Computed properties of Au2AgIn (Pmm2)

The starting structure is that of Ag (P6_3/mmc), with 1/2 of the Ag replaced by Au and 1/4 of the Ag replaced by In in one ordered arrangement.

Method
GPAW relaxed the cell in PBEsol, with GPAW's PBE PAW data sets, plane waves to 550 eV, Gaussian smearing of 0.1 eV. A copy was also relaxed with the machine-learned potential PET-MAD-S 1.6.

Computing times, on virtual CPUs of a shared server
Method | k-points | One run
PBEsol (GPAW) | 11×8×7 | 1.9 min on 2 CPUs
r2SCAN (VASP) | 11×8×7 | not given
PET-MAD-S 1.6 | n/a | under 1 s on 1 CPU
One run is the wall time to compute the 4-atom cell from scratch, at fixed geometry with those k-points, plus any analysis of its bands, orbitals and charges, which differs between methods.

The density of states is a broadened average over interpolated bands, and can be 20% or more from the value at the Fermi level itself. The k-mesh alone can make changes of about 3% in the density of states, so its trend here is hardly resolved.

Structure
{"space_group": "Pmm2 (No. 25)", "abc_angstrom": [3.377, 4.566, 4.688], "angles": [90, 90, 90], "sites": [["Ag", "1a", 0, 0, 0.796], ["In", "1b", 0, 0.5, 0.2052], ["Au", "1d", 0.5, 0.5, 0.7016], ["Au", "1c", 0.5, 0, 0.2972]]}

Properties
Property | Method and value
Formation energy (eV/atom) | PBEsol gives −0.148, PET-MAD-S 1.6 gives −0.122
Volume per atom (Å³) | PBEsol gives 18.08, PET-MAD-S 1.6 gives 18.87
Bulk modulus (GPa) | PET-MAD-S 1.6 gives 82
Density of states within 0.4 eV of E_F (states/eV per atom) | PBEsol gives 0.26

It has no band gap in PBEsol.

Stability
At 0 K, local-orbital WC in the program SIESTA finds almost no stiffness against one strain.